Relaxed structures: LiAlTe2

In LiAlTe2, one Al atom in 10 was replaced by Co or Zn. All runs used one cell of 40 atoms, in which the atoms and the lattice relaxed.

LiAlTe2 (I-42d), relaxed in r2SCAN+rVV10:
{"group": "I-42d", "cell": {"a": 6.349, "c": 11.773}, "sites": [["Al", "4b", 0, 0, 0.5], ["Li", "4a", 0, 0, 0], ["Te", "8d", 0.233, 0.75, 0.625]]}

Co substituting for Al in LiAlTe2 (I-42d), 1 in 10, spin-polarized, relaxed in r2SCAN:
{"group": "I-4", "cell": {"a": 14.247, "c": 11.848}, "sites": [["Al", "2c", 0, 0.5, 0.25], ["Al", "8g", 0.0999, 0.2002, 0.7495], ["Al", "8g", 0.1003, 0.7, 0.4999], ["Co", "2a", 0, 0, 0], ["Li", "2b", 0, 0, 0.5], ["Li", "2d", 0, 0.5, 0.75], ["Li", "8g", 0.0988, 0.7013, 0.0027], ["Li", "8g", 0.0996, 0.1998, 0.2486], ["Te", "8g", 0.0424, 0.3534, 0.3744], ["Te", "8g", 0.0467, 0.8424, 0.6248], ["Te", "8g", 0.0533, 0.8639, 0.1246], ["Te", "8g", 0.0571, 0.3461, 0.8757], ["Te", "8g", 0.2434, 0.7538, 0.3759]]}

Co substituting for Al in LiAlTe2 (I-42d), 1 in 10, spin-polarized, relaxed in PBEsol:
{"group": "I-4", "cell": {"a": 14.15, "c": 11.685}, "sites": [["Al", "2c", 0, 0.5, 0.25], ["Al", "8g", 0.0996, 0.1999, 0.7514], ["Al", "8g", 0.1005, 0.7013, 0.5002], ["Co", "2a", 0, 0, 0], ["Li", "2b", 0, 0, 0.5], ["Li", "2d", 0, 0.5, 0.75], ["Li", "8g", 0.0989, 0.1994, 0.2443], ["Li", "8g", 0.0989, 0.6995, 0.0044], ["Te", "8g", 0.0429, 0.3511, 0.3729], ["Te", "8g", 0.0478, 0.8449, 0.6266], ["Te", "8g", 0.0535, 0.8636, 0.1196], ["Te", "8g", 0.0557, 0.3475, 0.8766], ["Te", "8g", 0.2452, 0.7545, 0.3763]]}

Co substituting for Al in LiAlTe2 (I-42d), 1 in 10, spin-polarized, relaxed in r2SCAN+rVV10:
{"group": "I-4", "cell": {"a": 14.16, "c": 11.785}, "sites": [["Al", "2c", 0, 0.5, 0.25], ["Al", "8g", 0.0999, 0.2002, 0.7496], ["Al", "8g", 0.1003, 0.7, 0.4999], ["Co", "2a", 0, 0, 0], ["Li", "2b", 0, 0, 0.5], ["Li", "2d", 0, 0.5, 0.75], ["Li", "8g", 0.0987, 0.7014, 0.003], ["Li", "8g", 0.0996, 0.1998, 0.2484], ["Te", "8g", 0.0433, 0.3528, 0.3743], ["Te", "8g", 0.0471, 0.8434, 0.6249], ["Te", "8g", 0.0528, 0.8632, 0.1244], ["Te", "8g", 0.0561, 0.3466, 0.8758], ["Te", "8g", 0.2444, 0.7534, 0.376]]}

Zn substituting for Al in LiAlTe2 (I-42d), 1 in 10, relaxed in r2SCAN:
{"group": "I-4", "cell": {"a": 14.292, "c": 11.779}, "sites": [["Al", "2c", 0, 0.5, 0.25], ["Al", "8g", 0.1009, 0.7004, 0.5006], ["Al", "8g", 0.1012, 0.1992, 0.7507], ["Li", "2b", 0, 0, 0.5], ["Li", "2d", 0, 0.5, 0.75], ["Li", "8g", 0.0987, 0.6999, 0.0026], ["Li", "8g", 0.0994, 0.199, 0.2487], ["Te", "8g", 0.0415, 0.3532, 0.3747], ["Te", "8g", 0.0456, 0.8425, 0.6253], ["Te", "8g", 0.0547, 0.8566, 0.1254], ["Te", "8g", 0.0576, 0.3465, 0.8747], ["Te", "8g", 0.2442, 0.7534, 0.3765], ["Zn", "2a", 0, 0, 0]]}

Zn substituting for Al in LiAlTe2 (I-42d), 1 in 10, relaxed in PBEsol:
{"group": "I-4", "cell": {"a": 14.174, "c": 11.678}, "sites": [["Al", "2c", 0, 0.5, 0.25], ["Al", "8g", 0.101, 0.7006, 0.5007], ["Al", "8g", 0.1013, 0.1989, 0.751], ["Li", "2b", 0, 0, 0.5], ["Li", "2d", 0, 0.5, 0.75], ["Li", "8g", 0.0987, 0.6997, 0.0027], ["Li", "8g", 0.0994, 0.1992, 0.2486], ["Te", "8g", 0.0429, 0.3524, 0.3747], ["Te", "8g", 0.0464, 0.8441, 0.6256], ["Te", "8g", 0.0535, 0.8556, 0.1244], ["Te", "8g", 0.0562, 0.3471, 0.8746], ["Te", "8g", 0.2458, 0.7529, 0.3765], ["Zn", "2a", 0, 0, 0]]}

Zn substituting for Al in LiAlTe2 (I-42d), 1 in 10, relaxed in r2SCAN+rVV10:
{"group": "I-4", "cell": {"a": 14.21, "c": 11.711}, "sites": [["Al", "2c", 0, 0.5, 0.25], ["Al", "8g", 0.1009, 0.7004, 0.5006], ["Al", "8g", 0.1012, 0.1991, 0.7507], ["Li", "2b", 0, 0, 0.5], ["Li", "2d", 0, 0.5, 0.75], ["Li", "8g", 0.0987, 0.6999, 0.0026], ["Li", "8g", 0.0994, 0.1992, 0.2488], ["Te", "8g", 0.0424, 0.3529, 0.3748], ["Te", "8g", 0.0461, 0.8433, 0.6253], ["Te", "8g", 0.0541, 0.856, 0.1253], ["Te", "8g", 0.0568, 0.3468, 0.8746], ["Te", "8g", 0.245, 0.753, 0.3765], ["Zn", "2a", 0, 0, 0]]}
